Relaxed structures: Rb2TiCl6

Films of Rb2TiCl6 with (111) faces were cut to different thicknesses. Each has the bulk's composition, and bare surfaces. The in-plane lattice was held at the bulk's, and all atoms relaxed.

Rb2TiCl6 (Fm-3m), relaxed in PBE (Quantum ESPRESSO):
{"group": "Fm-3m", "cell": {"a": 10.251}, "sites": [["Cl", "24e", 0, 0, 0.2305], ["Rb", "8c", 0.25, 0.25, 0.25], ["Ti", "4a", 0, 0, 0]]}

The (111) surface of Rb2TiCl6 (Fm-3m), 5.9 Å film, relaxed in PBE (Quantum ESPRESSO):
9
Lattice="7.2482 0 0 -3.6241 6.2771 0 0 0 15.9476" pbc="T T F"
Cl -1.672 3.219 6.606
Cl 1.672 3.219 6.606
Cl 0 6.115 6.606
Rb 0 0 6.766
Ti 0 4.185 7.974
Rb 3.624 2.092 9.182
Cl 0 2.254 9.342
Cl -1.672 5.15 9.342
Cl 1.672 5.15 9.342

The (111) surface of Rb2TiCl6 (Fm-3m), 11.8 Å film, relaxed in PBE (Quantum ESPRESSO):
18
Lattice="7.2482 0 0 -3.6241 6.2771 0 0 0 21.8428" pbc="T T F"
Cl -1.681 3.214 6.579
Cl 1.681 3.214 6.579
Cl 0 6.126 6.579
Rb 0 0 6.783
Ti 0 4.185 7.889
Cl 0 2.267 9.312
Cl -1.661 5.143 9.312
Cl 1.661 5.143 9.312
Rb 3.624 2.092 9.491
Rb 0 4.185 12.352
Cl 1.963 1.134 12.531
Cl 5.285 1.134 12.531
Cl 3.624 4.01 12.531
Ti 3.624 2.092 13.954
Rb 0 0 15.059
Cl 3.624 0.151 15.264
Cl 1.943 3.063 15.264
Cl 5.305 3.063 15.264

The (111) surface of Rb2TiCl6 (Fm-3m), 17.7 Å film, relaxed in PBE (Quantum ESPRESSO):
27
Lattice="7.2482 0 0 -3.6241 6.2771 0 0 0 27.738" pbc="T T F"
Cl -1.681 3.214 6.562
Cl 1.681 3.214 6.562
Cl 0 6.126 6.562
Rb 0 0 6.761
Ti 0 4.185 7.874
Cl 0 2.267 9.295
Cl -1.661 5.143 9.295
Cl 1.661 5.143 9.295
Rb 3.624 2.092 9.452
Rb 0 4.185 12.369
Cl 1.953 1.128 12.505
Cl 5.295 1.128 12.505
Cl 3.624 4.021 12.505
Ti 3.624 2.092 13.869
Cl 3.624 0.163 15.233
Cl 1.953 3.057 15.233
Cl 5.295 3.057 15.233
Rb 0 0 15.369
Rb 3.624 2.092 18.286
Cl 0 1.918 18.443
Cl -1.963 5.318 18.443
Cl 1.963 5.318 18.443
Ti 0 0 19.864
Rb 0 4.185 20.977
Cl 1.681 0.971 21.176
Cl 5.567 0.971 21.176
Cl 3.624 4.336 21.176
